Relaxed structures: Sr2MgMoO6

In Sr2MgMoO6, a fraction x of the Sr atoms was replaced by Pb. Every composition used one cell of 10 atoms with 2 of these sites, and the atoms and the lattice relaxed.

Pb2MgMoO6 (I4/m), unstable to distortion according to a learned potential, relaxed in PBEsol (VASP):
{"group": "I4/m", "cell": {"a": 5.567, "c": 8.032}, "sites": [["Mg", "2b", 0, 0, 0.5], ["Mo", "2a", 0, 0, 0], ["O", "4e", 0, 0, 0.2402], ["O", "8h", 0.1975, 0.7173, 0], ["Pb", "4d", 0, 0.5, 0.25]]}
